Magnetic moments of Ca3Fe2AlSi3 (P63/mmc)

The starting structure is that of CaAlSi (P63/mmc), with the Al on one of its sites replaced by Fe.

VASP relaxed the atoms and the lattice in PBE, with PBE PAW potentials (Al, Si, Ca_pv, Fe_pv), a 520 eV cutoff, Gaussian smearing of 0.1 eV and 8×8×1 k-points along the computed cell's own vectors. The spins are collinear and spin–orbit coupling is left out, so no moment has an orbital part. An atom's moment is the part within a sphere round it, so the atoms' moments needn't add up to the cell's. In a test, such moments on V to Ni lay typically 0.2 to 0.4 μB from measured ordered moments. In a test, a search of spin orders like the one below ended with antiparallel spins for three in four known antiferromagnets, and with parallel ones for seven in eight ferromagnets.

Computing times, on virtual CPUs of a shared Intel Xeon server
Method | k-points | Work | Runs | Total CPU time
PBE (VASP) | 8×8×1 | 1 cell of 18 atoms, relaxed | 9 | 2.9 h
A total includes any relaxation, mostly from another method's geometry, and further runs for band edges, spin states, other properties or references, whose cells and meshes can differ.

The PBE formation energy is against the pure elements, each relaxed by the same method, and has no fitted corrections. In a test on known compounds, such values lay typically 0.05 eV per atom from measured enthalpies, and over 0.18 in one case of ten. It doesn't show whether the crystal is stable against other compounds.

Property | Method and value
Net spin moment of the 18-atom cell | PBE gives 0.01 μB
Formation energy | PBE gives −0.197 eV/atom
Volume | PBE gives 20.77 Å³ per atom

In PBE the state given has antiparallel spins that cancel, and no gap or one of under 0.1 eV. Its spins started with sizes of 3 μB on Fe. The crystal was first relaxed from a start with parallel spins, and two other patterns of signs were then tried at that geometry. The lower lay 3 meV per atom of Fe below the first state, so it was relaxed in its turn and is the one given. The first had parallel spins, with a net moment of 7.25 μB for this cell. So small a difference leaves the true order open. The relaxation kept the symmetry of the atoms and their starting spins. Any distortions of under 0.02 Å were then averaged out.

The crystal is hexagonal (P63/mmc). Its 18-atom cell in POSCAR format:
Ca3Fe2AlSi3
1.0
4.0815 0 0
-2.0407 3.5347 0
0 0 25.9143
Al Si Ca Fe
2 6 6 4
Direct
0.6667 0.3333 0.75
0.3333 0.6667 0.25
0.6667 0.3333 0.0802
0.6667 0.3333 0.4198
0.6667 0.3333 0.25
0.3333 0.6667 0.75
0.3333 0.6667 0.5802
0.3333 0.6667 0.9198
0 0 0.8417
0 0 0.3417
0 0 0.6583
0 0 0.5
0 0 0.1583
0 0 0
0.6667 0.3333 0.92
0.6667 0.3333 0.58
0.3333 0.6667 0.42
0.3333 0.6667 0.08

Spin moments in μB, in the same order of atoms:
PBE: 0.00 0.00 −0.06 0.06 0.00 0.00 0.06 −0.06 −0.05 0.05 0.05 −0.02 −0.05 0.02 1.68 −1.68 −1.68 1.68